Crystal record: BAl6P2As5 (Imm2)

BAl6P2As5 was modelled from GaAl6P2As5 (Imm2; itself made from AlAs by substitution) by replacing Ga by B.

VASP relaxed the cell in r2SCAN, with PBE PAW potentials (B, Al, P, As), a 520 eV cutoff, Gaussian smearing of 0.02 eV. That geometry also served for the hybrid HSE06 (VASP). A copy was also relaxed with PBEsol (VASP).

Computing times, on virtual CPUs of a shared Intel Xeon server
Method | k-points | One run
r2SCAN (VASP) | 6×6×6 | 3.1 min on 6 CPUs
PBEsol (VASP) | 6×6×6 | 2.7 min on 2 CPUs
HSE06 (VASP) | 4×4×4 | 10 min on 16 CPUs
One run is the wall time to compute the 14-atom cell from scratch, at fixed geometry with those k-points, plus any analysis of its bands, orbitals and charges, which differs between methods.

The formation energy's elemental references include orthorhombic P.

data_BAl6P2As5
_symmetry_space_group_name_H-M 'Imm2'
_symmetry_Int_Tables_number 44
_cell_length_a 3.861
_cell_length_b 3.87
_cell_length_c 38.998
_cell_angle_alpha 90
_cell_angle_beta 90
_cell_angle_gamma 90
loop_
_atom_site_label
_atom_site_fract_x
_atom_site_fract_y
_atom_site_fract_z
Al1 0 0 0.0079
Al2 0 0 0.4328
Al3 0 0 0.8575
Al4 0 0 0.2823
Al5 0 0 0.7072
Al6 0 0 0.1371
P1 0.5 0 0.1721
P2 0 0.5 0.1018
B1 0 0 0.5749
As1 0.5 0 0.4704
As2 0 0.5 0.3952
As3 0.5 0 0.32
As4 0 0.5 0.2448
As5 0.5 0 0.0459

B has 2 As at 2.24 and 2 P at 2.20 Å.

Band gap (eV): r2SCAN gives 0.97, HSE06 gives 1.45, PBEsol gives 0.57
Formation energy (eV/atom): r2SCAN gives −0.483, PBEsol gives −0.313
Volume per atom (Å³): r2SCAN gives 20.81, PBEsol gives 20.79
Harmonic-mean electron mass (m_e): r2SCAN gives 0.354, PBEsol gives 0.350
Harmonic-mean hole mass (m_e): r2SCAN gives 0.32, PBEsol gives 0.28

In r2SCAN the gap is direct; the valence edge is mainly As p.

At 0 K, the machine-learned potential PET-OMAD-S finds no imaginary vibration in a supercell of 56 atoms.